Relaxed structures: Ba2ZrO4

In Ba2ZrO4, every Ba atom was replaced by Ca or Pb. Each began in the structure of Ba2ZrO4, and the atoms and the lattice relaxed within its symmetry.

Ba2ZrO4 (I4/mmm), relaxed in HSE06 (VASP):
{"group": "I4/mmm", "cell": {"a": 4.187, "c": 13.418}, "sites": [["Ba", "4e", 0, 0, 0.3526], ["O", "4c", 0, 0.5, 0], ["O", "4e", 0, 0, 0.1572], ["Zr", "2a", 0, 0, 0]]}

Ba2ZrO4 (I4/mmm), relaxed in LDA (GPAW):
{"group": "I4/mmm", "cell": {"a": 4.128, "c": 13.284}, "sites": [["Ba", "4e", 0, 0, 0.3531], ["O", "4c", 0, 0.5, 0], ["O", "4e", 0, 0, 0.1572], ["Zr", "2a", 0, 0, 0]]}

Ba2ZrO4 (I4/mmm), relaxed in MS1 (VASP):
{"group": "I4/mmm", "cell": {"a": 4.211, "c": 13.457}, "sites": [["Ba", "4e", 0, 0, 0.3523], ["O", "4c", 0, 0.5, 0], ["O", "4e", 0, 0, 0.1576], ["Zr", "2a", 0, 0, 0]]}

Ba2ZrO4 (I4/mmm), relaxed in LAK (VASP):
{"group": "I4/mmm", "cell": {"a": 4.229, "c": 13.609}, "sites": [["Ba", "4e", 0, 0, 0.352], ["O", "4c", 0, 0.5, 0], ["O", "4e", 0, 0, 0.1571], ["Zr", "2a", 0, 0, 0]]}

Ba2ZrO4 (I4/mmm), relaxed in vdW-DF (SIESTA):
{"group": "I4/mmm", "cell": {"a": 4.256, "c": 13.72}, "sites": [["Ba", "4e", 0, 0, 0.3525], ["O", "4c", 0, 0.5, 0], ["O", "4e", 0, 0, 0.1569], ["Zr", "2a", 0, 0, 0]]}

Ca2ZrO4 (I4/mmm), unstable to distortion according to a learned potential, relaxed in PBEsol (Quantum ESPRESSO):
{"group": "I4/mmm", "cell": {"a": 4.074, "c": 11.977}, "sites": [["Ca", "4e", 0, 0, 0.3529], ["O", "4c", 0, 0.5, 0], ["O", "4e", 0, 0, 0.1734], ["Zr", "2a", 0, 0, 0]]}

Ca2ZrO4 (I4/mmm), unstable to distortion according to a learned potential, relaxed in LDA (GPAW):
{"group": "I4/mmm", "cell": {"a": 4.021, "c": 11.869}, "sites": [["Ca", "4e", 0, 0, 0.3534], ["O", "4c", 0, 0.5, 0], ["O", "4e", 0, 0, 0.1732], ["Zr", "2a", 0, 0, 0]]}

Ca2ZrO4 (I4/mmm), unstable to distortion according to a learned potential, relaxed in MS1 (VASP):
{"group": "I4/mmm", "cell": {"a": 4.096, "c": 12.185}, "sites": [["Ca", "4e", 0, 0, 0.3527], ["O", "4c", 0, 0.5, 0], ["O", "4e", 0, 0, 0.1715], ["Zr", "2a", 0, 0, 0]]}

Ca2ZrO4 (I4/mmm), unstable to distortion according to a learned potential, relaxed in LAK (VASP):
{"group": "I4/mmm", "cell": {"a": 4.103, "c": 12.194}, "sites": [["Ca", "4e", 0, 0, 0.352], ["O", "4c", 0, 0.5, 0], ["O", "4e", 0, 0, 0.1723], ["Zr", "2a", 0, 0, 0]]}

Ca2ZrO4 (I4/mmm), unstable to distortion according to a learned potential, relaxed in vdW-DF (SIESTA):
{"group": "I4/mmm", "cell": {"a": 4.137, "c": 12.264}, "sites": [["Ca", "4e", 0, 0, 0.3516], ["O", "4c", 0, 0.5, 0], ["O", "4e", 0, 0, 0.1727], ["Zr", "2a", 0, 0, 0]]}

Pb2ZrO4 (I4/mmm), unstable to distortion according to a learned potential, relaxed in PBEsol (Quantum ESPRESSO):
{"group": "I4/mmm", "cell": {"a": 4.127, "c": 12.728}, "sites": [["O", "4c", 0, 0.5, 0], ["O", "4e", 0, 0, 0.1661], ["Pb", "4e", 0, 0, 0.349], ["Zr", "2a", 0, 0, 0]]}

Pb2ZrO4 (I4/mmm), unstable to distortion according to a learned potential, relaxed in r2SCAN (VASP):
{"group": "I4/mmm", "cell": {"a": 4.146, "c": 12.831}, "sites": [["O", "4c", 0, 0.5, 0], ["O", "4e", 0, 0, 0.1658], ["Pb", "4e", 0, 0, 0.3483], ["Zr", "2a", 0, 0, 0]]}

Pb2ZrO4 (I4/mmm), unstable to distortion according to a learned potential, relaxed in LDA (GPAW):
{"group": "I4/mmm", "cell": {"a": 4.078, "c": 12.598}, "sites": [["O", "4c", 0, 0.5, 0], ["O", "4e", 0, 0, 0.1661], ["Pb", "4e", 0, 0, 0.3491], ["Zr", "2a", 0, 0, 0]]}

Pb2ZrO4 (I4/mmm), unstable to distortion according to a learned potential, relaxed in MS1 (VASP):
{"group": "I4/mmm", "cell": {"a": 4.156, "c": 12.834}, "sites": [["O", "4c", 0, 0.5, 0], ["O", "4e", 0, 0, 0.1659], ["Pb", "4e", 0, 0, 0.3481], ["Zr", "2a", 0, 0, 0]]}

Pb2ZrO4 (I4/mmm), unstable to distortion according to a learned potential, relaxed in LAK (VASP):
{"group": "I4/mmm", "cell": {"a": 4.184, "c": 13.019}, "sites": [["O", "4c", 0, 0.5, 0], ["O", "4e", 0, 0, 0.165], ["Pb", "4e", 0, 0, 0.3477], ["Zr", "2a", 0, 0, 0]]}

Pb2ZrO4 (I4/mmm), unstable to distortion according to a learned potential, relaxed in vdW-DF (SIESTA):
{"group": "I4/mmm", "cell": {"a": 4.201, "c": 13.192}, "sites": [["O", "4c", 0, 0.5, 0], ["O", "4e", 0, 0, 0.1636], ["Pb", "4e", 0, 0, 0.3486], ["Zr", "2a", 0, 0, 0]]}

Pb2ZrO4 (I4/mmm), held on the lattice of Ba2ZrO4, relaxed in HSE06 (VASP):
{"group": "I4/mmm", "cell": {"a": 4.187, "c": 13.418}, "sites": [["O", "4c", 0, 0.5, 0], ["O", "4e", 0, 0, 0.1625], ["Pb", "4e", 0, 0, 0.3462], ["Zr", "2a", 0, 0, 0]]}

Pb2ZrO4 (I4/mmm), held on the lattice of Ba2ZrO4, relaxed in PBEsol (Quantum ESPRESSO):
{"group": "I4/mmm", "cell": {"a": 4.175, "c": 13.39}, "sites": [["O", "4c", 0, 0.5, 0], ["O", "4e", 0, 0, 0.1626], ["Pb", "4e", 0, 0, 0.3466], ["Zr", "2a", 0, 0, 0]]}

Pb2ZrO4 (I4/mmm), held on the lattice of Ba2ZrO4, relaxed in r2SCAN (VASP):
{"group": "I4/mmm", "cell": {"a": 4.197, "c": 13.473}, "sites": [["O", "4c", 0, 0.5, 0], ["O", "4e", 0, 0, 0.1625], ["Pb", "4e", 0, 0, 0.3462], ["Zr", "2a", 0, 0, 0]]}

Pb2ZrO4 (I4/mmm), held on the lattice of Ba2ZrO4, relaxed in LDA (GPAW):
{"group": "I4/mmm", "cell": {"a": 4.128, "c": 13.285}, "sites": [["O", "4c", 0, 0.5, 0], ["O", "4e", 0, 0, 0.1625], ["Pb", "4e", 0, 0, 0.3466], ["Zr", "2a", 0, 0, 0]]}

Pb2ZrO4 (I4/mmm), held on the lattice of Ba2ZrO4, relaxed in MS1 (VASP):
{"group": "I4/mmm", "cell": {"a": 4.211, "c": 13.456}, "sites": [["O", "4c", 0, 0.5, 0], ["O", "4e", 0, 0, 0.1629], ["Pb", "4e", 0, 0, 0.3457], ["Zr", "2a", 0, 0, 0]]}

Pb2ZrO4 (I4/mmm), held on the lattice of Ba2ZrO4, relaxed in LAK (VASP):
{"group": "I4/mmm", "cell": {"a": 4.229, "c": 13.608}, "sites": [["O", "4c", 0, 0.5, 0], ["O", "4e", 0, 0, 0.1619], ["Pb", "4e", 0, 0, 0.3461], ["Zr", "2a", 0, 0, 0]]}

Pb2ZrO4 (I4/mmm), held on the lattice of Ba2ZrO4, relaxed in vdW-DF (SIESTA):
{"group": "I4/mmm", "cell": {"a": 4.256, "c": 13.719}, "sites": [["O", "4c", 0, 0.5, 0], ["O", "4e", 0, 0, 0.1606], ["Pb", "4e", 0, 0, 0.3478], ["Zr", "2a", 0, 0, 0]]}
